Relaxed structures: WTiO4

Biaxial strain was applied to WTiO4 in the (001) plane. Positive strain is tensile. Indices refer to the conventional cell of the ordered crystal (Pmn21). On the tetragonal axes of the simpler crystal in which Ti and W aren't told apart, (001) is of the type {100}. The atoms and the rest of the lattice relaxed, so that the only stress is the imposed one.

WTiO4 (Pmn21), -2% biaxial strain in the (001) plane, relaxed in r2SCAN (VASP):
{"group": "Pmn2_1", "cell": {"a": 2.798, "b": 9.359, "c": 4.892}, "sites": [["O", "2a", 0, 0.0165, 0.7739], ["O", "2a", 0, 0.2407, 0.2046], ["O", "2a", 0, 0.5163, 0.8333], ["O", "2a", 0, 0.7272, 0.1932], ["Ti", "2a", 0, 0.3815, 0.5019], ["W", "2a", 0, 0.8683, 0.493]]}

WTiO4 (Pmn21), -2% biaxial strain in the (001) plane, relaxed in PBEsol (VASP):
{"group": "Pmn2_1", "cell": {"a": 2.781, "b": 9.344, "c": 4.885}, "sites": [["O", "2a", 0, 0.0168, 0.7753], ["O", "2a", 0, 0.2403, 0.2044], ["O", "2a", 0, 0.5161, 0.8309], ["O", "2a", 0, 0.7278, 0.1938], ["Ti", "2a", 0, 0.382, 0.5029], ["W", "2a", 0, 0.8683, 0.4927]]}

WTiO4 (Pmn21), -1% biaxial strain in the (001) plane, relaxed in r2SCAN (VASP):
{"group": "Pmn2_1", "cell": {"a": 2.827, "b": 9.454, "c": 4.837}, "sites": [["O", "2a", 0, 0.0186, 0.7714], ["O", "2a", 0, 0.2371, 0.2082], ["O", "2a", 0, 0.52, 0.8281], ["O", "2a", 0, 0.7249, 0.1975], ["Ti", "2a", 0, 0.3812, 0.5017], ["W", "2a", 0, 0.8686, 0.493]]}

WTiO4 (Pmn21), -1% biaxial strain in the (001) plane, relaxed in PBEsol (VASP):
{"group": "Pmn2_1", "cell": {"a": 2.809, "b": 9.439, "c": 4.829}, "sites": [["O", "2a", 0, 0.0188, 0.7729], ["O", "2a", 0, 0.237, 0.2079], ["O", "2a", 0, 0.5198, 0.8264], ["O", "2a", 0, 0.7255, 0.1978], ["Ti", "2a", 0, 0.3817, 0.5023], ["W", "2a", 0, 0.8686, 0.4927]]}

WTiO4 (Pmn21), +1% biaxial strain in the (001) plane, relaxed in r2SCAN (VASP):
{"group": "Pmn2_1", "cell": {"a": 2.884, "b": 9.645, "c": 4.718}, "sites": [["O", "2a", 0, 0.0221, 0.7677], ["O", "2a", 0, 0.2307, 0.2151], ["O", "2a", 0, 0.5267, 0.8176], ["O", "2a", 0, 0.7211, 0.2054], ["Ti", "2a", 0, 0.3808, 0.501], ["W", "2a", 0, 0.869, 0.4932]]}

WTiO4 (Pmn21), +1% biaxial strain in the (001) plane, relaxed in PBEsol (VASP):
{"group": "Pmn2_1", "cell": {"a": 2.866, "b": 9.63, "c": 4.71}, "sites": [["O", "2a", 0, 0.0223, 0.769], ["O", "2a", 0, 0.2309, 0.2147], ["O", "2a", 0, 0.5266, 0.8166], ["O", "2a", 0, 0.7215, 0.2055], ["Ti", "2a", 0, 0.3812, 0.5013], ["W", "2a", 0, 0.869, 0.4929]]}

WTiO4 (Pmn21), +2% biaxial strain in the (001) plane, relaxed in r2SCAN (VASP):
{"group": "Pmn2_1", "cell": {"a": 2.912, "b": 9.741, "c": 4.657}, "sites": [["O", "2a", 0, 0.0235, 0.7665], ["O", "2a", 0, 0.2281, 0.2178], ["O", "2a", 0, 0.5294, 0.8133], ["O", "2a", 0, 0.7197, 0.2085], ["Ti", "2a", 0, 0.3807, 0.5006], ["W", "2a", 0, 0.8691, 0.4933]]}

WTiO4 (Pmn21), +2% biaxial strain in the (001) plane, relaxed in PBEsol (VASP):
{"group": "Pmn2_1", "cell": {"a": 2.894, "b": 9.726, "c": 4.649}, "sites": [["O", "2a", 0, 0.0237, 0.7677], ["O", "2a", 0, 0.2284, 0.2174], ["O", "2a", 0, 0.5294, 0.8125], ["O", "2a", 0, 0.7201, 0.2085], ["Ti", "2a", 0, 0.381, 0.5008], ["W", "2a", 0, 0.8691, 0.493]]}

WTiO4 (Pmn21), +2% biaxial strain in the (001) plane, other dimensions held, relaxed in r2SCAN (VASP):
{"group": "Pmn2_1", "cell": {"a": 2.912, "b": 9.741, "c": 4.779}, "sites": [["O", "2a", 0, 0.0213, 0.7695], ["O", "2a", 0, 0.2299, 0.2114], ["O", "2a", 0, 0.5284, 0.8224], ["O", "2a", 0, 0.723, 0.2051], ["Ti", "2a", 0, 0.3791, 0.4991], ["W", "2a", 0, 0.8697, 0.4924]]}

WTiO4 (Pmn21), +2% biaxial strain in the (001) plane, other dimensions held, relaxed in PBEsol (VASP):
{"group": "Pmn2_1", "cell": {"a": 2.894, "b": 9.726, "c": 4.771}, "sites": [["O", "2a", 0, 0.0215, 0.7709], ["O", "2a", 0, 0.2301, 0.211], ["O", "2a", 0, 0.5284, 0.8215], ["O", "2a", 0, 0.7233, 0.2053], ["Ti", "2a", 0, 0.3794, 0.4992], ["W", "2a", 0, 0.8697, 0.4921]]}
